Tetragonal Rb2CsTeH from first principles

This crystal was modelled from Rb2KTeH (P4/mmm) by replacing K by Cs.

Method
HSE06: hybrid DFT (VASP), gave the structure
r2SCAN: meta-GGA DFT (VASP), relaxed for itself
PET-OMat-S: machine-learned potential, relaxed for itself

Computing times, on virtual CPUs of a shared Intel Xeon server
Method | k-points | One run
HSE06 (VASP) | 5×5×5 | not given
r2SCAN (VASP) | 5×5×5 | not given
SCAN (GPAW) | 5×5×5 | 99 s on 2 CPUs
mTASK (VASP) | 5×5×5 | not given
HSE12s (VASP) | 3×3×3 | not given
PET-OMat-S | n/a | under 1 s on 1 CPU
One run is the wall time to compute the 5-atom cell from scratch, at fixed geometry with those k-points, plus any analysis of its bands, orbitals and charges, which differs between methods. Semilocal runs correct the energies, forces and stresses of HSE06 (VASP) for a coarse k-mesh, and a single run's time leaves them out.

A machine-learned potential finds that this structure, once disturbed, distorts and gains at least 5 meV per atom. Spin-orbit coupling is left out of the properties listed below, though the crystal holds Te.

Structure
The crystal is tetragonal (P4/mmm). Its primitive cell in POSCAR format:
Rb2CsTeH
1.0
5.6985 0 0
0 5.6985 0
0 0 5.8428
H Cs Rb Te
1 1 2 1
Direct
0 0 0.5
0 0 0
0 0.5 0.5
0.5 0 0.5
0.5 0.5 0

Properties
Band gap (eV): HSE06 gives 3.06, r2SCAN gives 2.72
Formation energy (eV/atom): HSE06 gives −0.731, r2SCAN gives −0.838, PET-OMat-S gives −0.664
Volume per atom (Å³): HSE06 gives 37.95, r2SCAN gives 37.57, PET-OMat-S gives 38.59
Bulk modulus (GPa): PET-OMat-S gives 12
Harmonic-mean electron mass (m_e): r2SCAN gives 0.428
Harmonic-mean hole mass (m_e): r2SCAN gives 0.76

In HSE06 the gap is indirect; the valence edge is mainly Te p. mTASK in the program VASP disagrees on the band gap, giving 5.00 eV. LDA in the program GPAW disagrees on the volume per atom, giving 33.49 Å³.

Stability
At 0 K, PBEsol in the program Quantum ESPRESSO finds no imaginary vibration at the zone centre, though PET-OMat-S finds it unstable, with imaginary vibration in a supercell of 40 atoms (down to 26i cm⁻¹).